Computed properties of BaLi2SiTe3Se (Cm)

This crystal was built from BaAg2SiS3Se (Cm) by replacing S by Te, then replacing Ag by Li.

How was it computed?
We optimised the atoms and lattice with plane-wave PBEsol, keeping the symmetry. For comparison we relaxed it with the hybrid HSE06 and the machine-learned potential SevenNet-l3i5.

Computing times, on virtual CPUs of a shared AMD EPYC server
Method | k-points | One run
PBEsol | 7×7×8 | 3.2 min on 1 CPU
r2SCAN | 7×7×8 | 2.8 min on 1 CPU
HSE06 | 7×7×8 | 97 s on 12 CPUs
SevenNet-l3i5 | n/a | under 1 s on 1 CPU
One run is the wall time to compute the 8-atom cell from scratch, at fixed geometry with those k-points, plus any analysis of its bands, orbitals and charges, which differs between methods.

Spin-orbit coupling is left out of the properties listed below, though the crystal holds Te.

Where are the atoms?
{"space_group": "Cm (No. 8)", "abc_angstrom": [8.567, 10.516, 6.628], "angles": [90, 129.51, 90], "sites": [["Si", "2a", 0.5014, 0, 0.5181], ["Te", "2a", 0.1391, 0, 0.1071], ["Te", "4b", 0.1599, 0.3039, 0.4998], ["Se", "2a", 0.5236, 0, 0.8804], ["Li", "4b", 0.0167, 0.2621, 0.9892], ["Ba", "2a", 0.9915, 0, 0.4851]]}

Ba has 2 Se at 3.42 to 3.53 and 6 Te at 3.45 to 3.56 Å; Li has 1 Se at 2.61 and 3 Te at 2.78 to 2.88 Å; Si has 1 Se at 2.28 and 3 Te at 2.51 Å.

What does the calculation predict?
Property | PBEsol | HSE06 | SevenNet-l3i5
Band gap (eV) | 0.75 | 1.66 | n/a
Formation energy (eV/atom) | −0.965 | −1.116 | −0.971
Volume per atom (Å³) | 28.79 | 30.02 | 30.60
Bulk modulus (GPa) | n/a | n/a | 27
Harmonic-mean electron mass (m_e) | n/a | 0.347 | n/a
Harmonic-mean hole mass (m_e) | n/a | 0.56 | n/a

In PBEsol the gap is direct; the valence edge is mainly Te p; the conduction edge is mainly Te p and Si s.

What is known of its stability?
At 0 K, PBEsol finds no imaginary vibration at the zone centre.